Relaxed structures: GeP

Sheets with different numbers of (0001) layers were taken from layered GeP, stacked as in the bulk. Each sheet stands free in vacuum, and its atoms and in-plane lattice relaxed.

GeP (R3m), relaxed in r2SCAN+D3(BJ):
{"group": "R3m", "cell": {"a": 3.614, "c": 23.089}, "sites": [["Ge", "3a", 0, 0, 0.1025], ["Ge", "3a", 0, 0, 0.996], ["P", "3a", 0, 0, 0.284], ["P", "3a", 0, 0, 0.4812]]}

GeP (R3m), relaxed in rVV10:
{"group": "R3m", "cell": {"a": 3.694, "c": 22.941}, "sites": [["Ge", "3a", 0, 0, 0.0058], ["Ge", "3a", 0, 0, 0.8957], ["P", "3a", 0, 0, 0.5158], ["P", "3a", 0, 0, 0.719]]}

A sheet of GeP (R3m), 1 layer, relaxed in r2SCAN+D3(BJ):
4
Lattice="3.6098 0 0 -1.8049 3.1262 0 0 0 17.662" pbc="T T F"
P 0 2.084 6.551
Ge 1.805 1.042 7.602
Ge 1.805 1.042 10.062
P 0 2.084 11.113

A sheet of GeP (R3m), 1 layer, relaxed in rVV10:
4
Lattice="3.676 0 0 -1.838 3.1836 0 0 0 17.662" pbc="T T F"
P 0 2.122 6.497
Ge 1.838 1.061 7.571
Ge 1.838 1.061 10.092
P 0 2.122 11.167

A sheet of GeP (R3m), 2 layers, relaxed in r2SCAN+D3(BJ):
8
Lattice="3.6114 0 0 -1.8057 3.1276 0 0 0 25.3075" pbc="T T F"
P 0 2.085 6.511
Ge 1.806 1.043 7.561
Ge 1.806 1.043 10.021
P 0 2.085 11.068
P 0 0 14.24
Ge 0 2.085 15.288
Ge 0 2.085 17.748
P 0 0 18.798

A sheet of GeP (R3m), 2 layers, relaxed in rVV10:
8
Lattice="3.6824 0 0 -1.8412 3.189 0 0 0 25.3075" pbc="T T F"
P 0 2.126 6.451
Ge 1.841 1.063 7.524
Ge 1.841 1.063 10.046
P 0 2.126 11.118
P 0 0 14.19
Ge 0 2.126 15.264
Ge 0 2.126 17.785
P 0 0 18.858

A sheet of GeP (R3m), 3 layers, relaxed in r2SCAN+D3(BJ):
12
Lattice="3.612 0 0 -1.806 3.1281 0 0 0 32.953" pbc="T T F"
P 0 2.085 6.465
Ge 1.806 1.043 7.515
Ge 1.806 1.043 9.976
P 0 2.085 11.023
P 0 0 14.199
Ge 0 2.085 15.247
Ge 0 2.085 17.707
P 0 0 18.754
P 1.806 1.043 21.931
Ge 0 0 22.979
Ge 0 0 25.44
P 1.806 1.043 26.49

A sheet of GeP (R3m), 3 layers, relaxed in rVV10:
12
Lattice="3.6854 0 0 -1.8427 3.1916 0 0 0 32.953" pbc="T T F"
P 0 2.128 6.42
Ge 1.843 1.064 7.492
Ge 1.843 1.064 10.014
P 0 2.128 11.085
P 0 0 14.143
Ge 0 2.128 15.216
Ge 0 2.128 17.738
P 0 0 18.808
P 1.843 1.064 21.869
Ge 0 0 22.942
Ge 0 0 25.464
P 1.843 1.064 26.536

A sheet of GeP (R3m), 4 layers, relaxed in r2SCAN+D3(BJ):
16
Lattice="3.6126 0 0 -1.8063 3.1286 0 0 0 40.5985" pbc="T T F"
P 0 2.086 6.459
Ge 1.806 1.043 7.508
Ge 1.806 1.043 9.969
P 0 2.086 11.016
P 0 0 14.179
Ge 0 2.086 15.226
Ge 0 2.086 17.685
P 0 0 18.731
P 1.806 1.043 21.868
Ge 0 0 22.916
Ge 0 0 25.375
P 1.806 1.043 26.421
P 0 2.086 29.583
Ge 1.806 1.043 30.631
Ge 1.806 1.043 33.091
P 0 2.086 34.141

A sheet of GeP (R3m), 4 layers, relaxed in rVV10:
16
Lattice="3.6883 0 0 -1.8442 3.1942 0 0 0 40.5985" pbc="T T F"
P 0 2.129 6.441
Ge 1.844 1.065 7.512
Ge 1.844 1.065 10.034
P 0 2.129 11.103
P 0 0 14.132
Ge 0 2.129 15.202
Ge 0 2.129 17.727
P 0 0 18.795
P 1.844 1.065 21.798
Ge 0 0 22.869
Ge 0 0 25.395
P 1.844 1.065 26.464
P 0 2.129 29.498
Ge 1.844 1.065 30.57
Ge 1.844 1.065 33.093
P 0 2.129 34.164
